Tetragonal Sc2ZrGa from first principles

Sc2ZrGa was built from Sc2HfGa (P4/mmm) by replacing Hf by Zr.

r2SCAN: meta-GGA DFT, gave the structure
HSE06: hybrid DFT, relaxed for itself

Computing times, on virtual CPUs of a shared AMD EPYC server
Method | k-points | One run
r2SCAN | 12×12×5 | 26 s on 1 CPU
r2SCAN+SOC | 12×12×5 | 73 s on 1 CPU
HSEsol | 10×10×4 | 62 s on 2 CPUs
HSE06 | 10×10×4 | 33 s on 4 CPUs
One run is the wall time to compute the 4-atom cell from scratch, at fixed geometry with those k-points, plus any analysis of its bands, orbitals and charges, which differs between methods.

The plasma energy is the unscreened one, from the bands' slopes on the Fermi surface, which was sampled on a fine grid of its own, and not on the k-mesh. It is not the plasmon's energy, which is shifted by transitions between bands. Among metals that have been measured, Drude fits to optical data mostly come within 10% of such values for simple and noble metals. They are up to about 40% lower for transition metals and their compounds, and lower still for strongly correlated ones. The mean over directions is a root mean square, and can be far from the value in any one direction: here the values in the basal plane and along c differ by a factor of up to 1.6. The resistivity is only the part that phonons cause in a perfect, ordered crystal, by the Boltzmann equation with harmonic phonons and no thermal expansion. In tests, half of 74 compounds measured 1.1 to 2 times r2SCAN's value, or 1.2 to 2.1 times PBEsol's, in part from their defects. A quarter measured more, carbides often several times as much, and a few about a third less than was computed. With a mean free path under about 3 nm a real metal's resistivity begins to saturate. That is left out, and may be why PBEsol puts titanium's and vanadium's about 25% high. Vanadium's is 60% high in r2SCAN, which makes its coupling too strong. The mean over directions is the inverse of the mean conductivity, and is near a polycrystal's value. HSE06 tends to make a metal's bands too wide and its moments too large, so a GGA is often nearer to measurement.

Method | Formation energy (eV/atom) | Volume per atom (Å³) | Resistivity from phonons at 300 K (mean over directions), in μΩ cm | Drude plasma energy (mean over directions), in eV
r2SCAN | −0.362 | 21.33 | 46.0 | 3.83
HSE06 | −0.352 | 21.45 | n/a | n/a

It has no band gap in r2SCAN, and the states at the Fermi level are mainly Sc d and Zr d. It has none in HSEsol or HSE06 either.

At 0 K, r2SCAN finds no imaginary vibration in a supercell of 128 atoms, though the machine-learned potential SevenNet-l3i5 finds a vibration that is very soft or unstable.

The crystal is tetragonal (P4/mmm). Its primitive cell in POSCAR format:
Sc2ZrGa
1.0
3.2682 0 0
0 3.2682 0
0 0 7.9895
Sc Ga Zr
2 1 1
Direct
0 0 0.2781
0 0 0.7219
0.5 0.5 0.5
0.5 0.5 0